Relaxed structures: Hf2PdSi2

Films of Hf2PdSi2 with (100) faces were cut to different thicknesses. Each has the bulk's composition, and bare surfaces. Indices refer to the conventional cell of the ordered crystal (C2/m). The in-plane lattice was held at the bulk's, and all atoms relaxed.

The (100) surface of Hf2PdSi2 (C2/m), 4.5 Å film, relaxed in r2SCAN:
10
Lattice="9.4306 0 0 0 3.912 0 0 0 16.8853" pbc="T T F"
Pd -0.001 0 6.692
Hf 7.457 1.956 6.97
Si 2.377 0 7.224
Si 5.965 0 7.979
Hf 3.964 1.956 8.347
Hf 0.839 1.956 8.538
Si 8.269 0 8.906
Si 2.427 0 9.661
Hf 6.778 1.956 9.915
Pd 4.805 0 10.193

The (100) surface of Hf2PdSi2 (C2/m), 4.5 Å film, relaxed in PBEsol:
10
Lattice="9.3717 0 0 0 3.8989 0 0 0 16.8853" pbc="T T F"
Pd 0.004 0 6.695
Hf 7.418 1.949 6.982
Si 2.368 0 7.222
Si 5.916 0 7.973
Hf 3.946 1.949 8.358
Hf 0.828 1.949 8.527
Si 8.229 0 8.912
Si 2.406 0 9.663
Hf 6.728 1.949 9.903
Pd 4.769 0 10.19

The (100) surface of Hf2PdSi2 (C2/m), 8.9 Å film, relaxed in r2SCAN:
20
Lattice="9.4306 0 0 0 3.912 0 0 0 21.3482" pbc="T T F"
Pd 9.329 0 6.562
Hf 7.349 1.956 6.962
Si 2.332 0 7.144
Hf 3.977 1.956 8.237
Si 5.95 0 8.282
Hf 0.709 1.956 8.463
Si 8.278 0 8.756
Si 2.353 0 9.529
Hf 7.079 1.956 10.177
Pd 4.671 0 10.402
Pd 2.535 1.956 10.946
Hf 0.126 0 11.171
Si 4.853 1.956 11.819
Si 8.359 1.956 12.592
Hf 6.496 0 12.886
Hf 3.229 0 13.111
Si 1.256 1.956 13.067
Si 4.874 1.956 14.205
Hf 9.287 0 14.386
Pd 7.308 1.956 14.786

The (100) surface of Hf2PdSi2 (C2/m), 8.9 Å film, relaxed in PBEsol:
20
Lattice="9.3717 0 0 0 3.8989 0 0 0 21.3482" pbc="T T F"
Pd 9.276 0 6.587
Hf 7.312 1.949 6.983
Si 2.324 0 7.138
Si 5.909 0 8.298
Hf 3.959 1.949 8.25
Hf 0.707 1.949 8.471
Si 8.234 0 8.781
Si 2.343 0 9.523
Hf 7.016 1.949 10.175
Pd 4.64 0 10.414
Pd 2.521 1.949 10.934
Hf 0.144 0 11.174
Si 4.818 1.949 11.825
Si 8.298 1.949 12.567
Hf 6.454 0 12.878
Hf 3.201 0 13.098
Si 1.252 1.949 13.051
Si 4.836 1.949 14.21
Hf 9.22 0 14.365
Pd 7.256 1.949 14.761

The (100) surface of Hf2PdSi2 (C2/m), 13.4 Å film, relaxed in r2SCAN:
30
Lattice="9.4306 0 0 0 3.912 0 0 0 25.8111" pbc="T T F"
Pd 9.318 0 6.555
Hf 7.363 1.956 6.971
Si 2.321 0 7.129
Hf 3.968 1.956 8.216
Si 5.959 0 8.265
Hf 0.699 1.956 8.452
Si 8.286 0 8.78
Si 2.331 0 9.514
Hf 7.099 1.956 10.195
Pd 4.671 0 10.34
Pd 2.48 1.956 10.9
Hf 0.127 0 11.217
Si 4.816 1.956 11.739
Si 8.336 1.956 12.726
Hf 6.473 0 12.8
Hf 3.135 0 13.011
Si 1.272 1.956 13.086
Si 4.792 1.956 14.072
Hf 0.05 0 14.594
Pd 7.127 1.956 14.911
Pd 4.937 0 15.471
Hf 2.509 1.956 15.616
Si 7.277 0 16.297
Si 1.322 0 17.031
Hf 8.909 1.956 17.359
Si 3.649 0 17.546
Hf 5.64 1.956 17.595
Si 7.287 0 18.682
Hf 2.245 1.956 18.84
Pd 0.29 0 19.256

The (100) surface of Hf2PdSi2 (C2/m), 13.4 Å film, relaxed in PBEsol:
30
Lattice="9.3717 0 0 0 3.8989 0 0 0 25.8111" pbc="T T F"
Pd 9.277 0 6.595
Hf 7.333 1.949 7.005
Si 2.321 0 7.144
Hf 3.957 1.949 8.247
Si 5.926 0 8.285
Hf 0.705 1.949 8.474
Si 8.252 0 8.815
Si 2.323 0 9.53
Hf 7.046 1.949 10.201
Pd 4.647 0 10.358
Pd 2.465 1.949 10.915
Hf 0.139 0 11.232
Si 4.787 1.949 11.741
Si 8.278 1.949 12.714
Hf 6.432 0 12.798
Hf 3.116 0 13.013
Si 1.269 1.949 13.097
Si 4.761 1.949 14.07
Hf 0.037 0 14.579
Pd 7.083 1.949 14.896
Pd 4.9 0 15.453
Hf 2.501 1.949 15.61
Si 7.225 0 16.281
Si 1.296 0 16.996
Hf 8.843 1.949 17.338
Si 3.621 0 17.526
Hf 5.59 1.949 17.565
Si 7.227 0 18.667
Hf 2.214 1.949 18.806
Pd 0.271 0 19.216

The (100) surface of Hf2PdSi2 (C2/m), 17.9 Å film, relaxed in r2SCAN:
40
Lattice="9.4306 0 0 0 3.912 0 0 0 30.274" pbc="T T F"
Pd 9.312 0 6.544
Hf 7.353 1.956 6.964
Si 2.313 0 7.116
Hf 3.961 1.956 8.202
Si 5.952 0 8.251
Hf 0.692 1.956 8.438
Si 8.282 0 8.773
Si 2.325 0 9.5
Hf 7.092 1.956 10.179
Pd 4.665 0 10.325
Pd 2.468 1.956 10.887
Hf 0.131 0 11.209
Si 4.801 1.956 11.722
Si 8.34 1.956 12.704
Hf 6.465 0 12.778
Hf 3.114 0 13.002
Si 1.27 1.956 13.093
Si 4.766 1.956 14.055
Hf 0.076 0 14.615
Pd 7.131 1.956 14.849
Pd 4.878 0 15.425
Hf 2.503 1.956 15.659
Si 7.243 0 16.219
Si 1.309 0 17.181
Hf 8.895 1.956 17.272
Hf 5.544 1.956 17.496
Si 3.67 0 17.57
Si 7.209 0 18.552
Hf 2.448 1.956 19.065
Pd 0.111 0 19.387
Pd 7.345 1.956 19.949
Hf 4.918 0 20.095
Si 0.254 1.956 20.774
Si 3.727 1.956 21.501
Hf 1.887 0 21.836
Si 6.057 1.956 22.023
Hf 8.049 0 22.072
Si 0.266 1.956 23.158
Hf 4.656 0 23.31
Pd 2.698 1.956 23.73

The (100) surface of Hf2PdSi2 (C2/m), 17.9 Å film, relaxed in PBEsol:
40
Lattice="9.3717 0 0 0 3.8989 0 0 0 30.274" pbc="T T F"
Pd 9.275 0 6.595
Hf 7.328 1.949 7.008
Si 2.319 0 7.143
Hf 3.955 1.949 8.246
Si 5.925 0 8.284
Hf 0.703 1.949 8.471
Si 8.253 0 8.818
Si 2.323 0 9.528
Hf 7.046 1.949 10.197
Pd 4.648 0 10.357
Pd 2.461 1.949 10.912
Hf 0.148 0 11.236
Si 4.779 1.949 11.739
Si 8.289 1.949 12.703
Hf 6.432 0 12.792
Hf 3.103 0 13.013
Si 1.275 1.949 13.113
Si 4.741 1.949 14.07
Hf 0.072 0 14.612
Pd 7.097 1.949 14.846
Pd 4.837 0 15.428
Hf 2.491 1.949 15.662
Si 7.193 0 16.204
Si 1.288 0 17.161
Hf 8.831 1.949 17.261
Hf 5.503 1.949 17.482
Si 3.646 0 17.571
Si 7.155 0 18.535
Hf 2.414 1.949 19.038
Pd 0.102 0 19.362
Pd 7.287 1.949 19.917
Hf 4.889 0 20.077
Si 0.239 1.949 20.746
Si 3.681 1.949 21.456
Hf 1.859 0 21.803
Hf 7.979 0 22.028
Si 6.01 1.949 21.99
Si 0.244 1.949 23.131
Hf 4.606 0 23.266
Pd 2.659 1.949 23.679
